LiMgYAg (I-4m2)

This crystal was built from Mg2YAg (F-43m) by making a 3 + 3 superlattice of Mg and Li (001) planes.

We optimised the atoms and lattice with plane-wave r2SCAN in our DFT code, keeping the symmetry. For comparison we relaxed it with the hybrid HSE06 (our DFT code), PBEsol (our DFT code) and the machine-learned potential PET-OMAD-S.

Computing times, on virtual CPUs of a shared AMD EPYC server
Method | k-points | One run
r2SCAN (our DFT code) | 6×6×6 | 84 s on 1 CPU
r2SCAN (VASP) | 6×6×6 | not given
PBEsol (our DFT code) | 6×6×6 | 55 s on 1 CPU
r2SCAN-L (VASP) | 6×6×6 | not given
HSE06 (our DFT code) | 6×6×6 | 3.8 min on 8 CPUs
PET-OMAD-S | n/a | under 1 s on 1 CPU
One run is the wall time to compute the 12-atom cell from scratch, at fixed geometry with those k-points, plus any analysis of its bands, orbitals and charges, which differs between methods.

A machine-learned potential finds that this structure, once disturbed, distorts and gains at least 15 meV per atom. HSE06 tends to make a metal's bands too wide and its moments too large, so a GGA is often nearer to measurement. The density of states is a broadened average over interpolated bands, and can be 20% or more from the value at the Fermi level itself.

data_LiMgYAg
_symmetry_space_group_name_H-M 'I-4m2'
_symmetry_Int_Tables_number 119
_cell_length_a 4.991
_cell_length_b 4.991
_cell_length_c 21.01
_cell_angle_alpha 90
_cell_angle_beta 90
_cell_angle_gamma 90
loop_
_atom_site_label
_atom_site_fract_x
_atom_site_fract_y
_atom_site_fract_z
Li1 0 0 0.166
Mg1 0 0 0.5
Li2 0.5 0 0.25
Mg2 0 0.5 0.0868
Y1 0 0 0.33
Y2 0 0 0
Ag1 0 0.5 0.25
Ag2 0.5 0 0.0842

Formation energy (eV/atom): r2SCAN gives −0.092, HSE06 gives −0.096, PBEsol gives −0.104, PET-OMAD-S gives −0.115
Volume per atom (Å³): r2SCAN gives 21.81, HSE06 gives 22.15, PBEsol gives 21.08, PET-OMAD-S gives 21.06
Density of states within 0.4 eV of E_F (states/eV per atom): r2SCAN gives 0.75, HSE06 gives 0.68, PBEsol gives 0.80

It has no band gap in r2SCAN. It has none in HSE06 either.

At 0 K, PET-OMAD-S finds a vibration that is very soft or unstable.